Relaxed structures: Ga3P2As

Films of Ga3P2As with (100) faces were cut to different thicknesses. Each has the bulk's composition, and bare surfaces. Indices refer to the conventional cell of the ordered crystal (I-4m2). On the cubic axes of the simpler crystal in which P and As aren't told apart, (100) is of the type {110}. The in-plane lattice was held at the bulk's, and all atoms relaxed.

The (100) surface of Ga3P2As (I-4m2), 3.9 Å film, relaxed in PBEsol (VASP):
12
Lattice="3.8986 0 0 0 16.5037 0 0 0 14.9495" pbc="T T F"
As 0 3.766 5.316
Ga 1.949 2.921 6.469
P 0 9.78 6.676
Ga 0 5.621 6.833
Ga 1.949 8.613 7.153
P 0 14.684 7.154
Ga 0 0.361 7.797
P 1.949 6.432 7.795
Ga 1.949 13.873 8.116
P 1.949 1.529 8.273
Ga 0 11.172 8.481
As 1.949 12.018 9.633

The (100) surface of Ga3P2As (I-4m2), 5.8 Å film, relaxed in PBEsol (VASP):
18
Lattice="3.8986 0 0 0 16.5037 0 0 0 16.8989" pbc="T T F"
As 0 4.161 6.206
P 0 9.58 6.314
P 0 15.199 6.316
Ga 1.949 14.03 6.841
Ga 1.949 2.914 6.859
Ga 1.949 8.423 6.871
P 1.949 1.181 8.449
Ga 0 5.285 8.449
P 1.949 6.673 8.449
Ga 0 10.677 8.449
As 1.949 12.177 8.449
Ga 0 16.303 8.449
Ga 1.949 2.914 10.04
Ga 1.949 8.423 10.028
Ga 1.949 14.03 10.057
P 0 9.58 10.585
P 0 15.199 10.583
As 0 4.161 10.693

The (100) surface of Ga3P2As (I-4m2), 7.8 Å film, relaxed in PBEsol (VASP):
24
Lattice="3.8986 0 0 0 16.5037 0 0 0 18.8484" pbc="T T F"
As 0 4.126 6.23
P 0 9.534 6.257
P 0 15.276 6.311
Ga 1.949 8.45 6.948
Ga 1.949 14.136 6.896
Ga 1.949 2.955 7.023
Ga 0 10.799 8.251
Ga 0 5.38 8.357
As 1.949 12.256 8.407
Ga 0 16.395 8.396
P 1.949 6.731 8.507
P 1.949 1.237 8.582
P 0 9.489 10.266
P 0 14.983 10.341
As 0 4.004 10.442
Ga 1.949 8.143 10.452
Ga 1.949 13.632 10.491
Ga 1.949 2.547 10.597
Ga 0 11.206 11.825
Ga 0 0.198 11.9
Ga 0 5.884 11.953
P 1.949 7.025 12.537
P 1.949 1.283 12.591
As 1.949 12.378 12.618
